Computed properties of Mg3Cu2Cd2P4 (P-3m1)

This crystal was derived from Mg3Cu2Zn2P4 (P-3m1) by replacing Zn by Cd.

Method
Structure relaxed by r2SCAN in the program VASP. Relaxed separately: PBEsol (GPAW) and the machine-learned potential PET-OMat-S.

Computing times, on virtual CPUs of a shared Intel Xeon server
Method | k-points | One run
r2SCAN (VASP) | 9×9×3 | not given
r2SCAN (GPAW) | 9×9×3 | 3.3 min on 8 CPUs
PBEsol (GPAW) | 9×9×3 | 2.8 min on 2 CPUs
HSE06 (VASP) | 10×10×4 | not given
PET-OMat-S | n/a | under 1 s on 1 CPU
One run is the wall time to compute the 11-atom cell from scratch, at fixed geometry with those k-points, plus any analysis of its bands, orbitals and charges, which differs between methods. HSE06 (VASP) takes its exact exchange from every second k-point along each axis.

A machine-learned potential finds that this structure, once disturbed, distorts and gains at least 22 meV per atom. The formation energy's elemental references include orthorhombic P. The density of states is a broadened average over interpolated bands, and can be 20% or more from the value at the Fermi level itself.

Properties
Formation energy (eV/atom): r2SCAN gives −0.363, PBEsol gives −0.317, PET-OMat-S gives −0.289
Volume per atom (Å³): r2SCAN gives 17.55, PBEsol gives 17.25, PET-OMat-S gives 17.84
Bulk modulus (GPa): PET-OMat-S gives 72
Density of states within 0.4 eV of E_F (states/eV per atom): r2SCAN gives 0.06, PBEsol gives 0.08

It has no band gap in r2SCAN.

Stability
At 0 K, PET-OMat-S finds it unstable, with imaginary vibration in a supercell of 44 atoms (down to 52i cm⁻¹).

Structure
The crystal is trigonal (P-3m1). Its primitive cell in fractional coordinates:
a, b, c = 4.008, 4.008, 13.877 Å; α, β, γ = 90°, 90°, 120°
Mg 0 0 0
Mg 0 0 0.248
Mg 0 0 0.752
P 0.3333 0.6667 0.353
P 0.6667 0.3333 0.647
P 0.3333 0.6667 0.8774
P 0.6667 0.3333 0.1226
Cu 0.3333 0.6667 0.1308
Cu 0.6667 0.3333 0.8692
Cd 0.3333 0.6667 0.5675
Cd 0.6667 0.3333 0.4325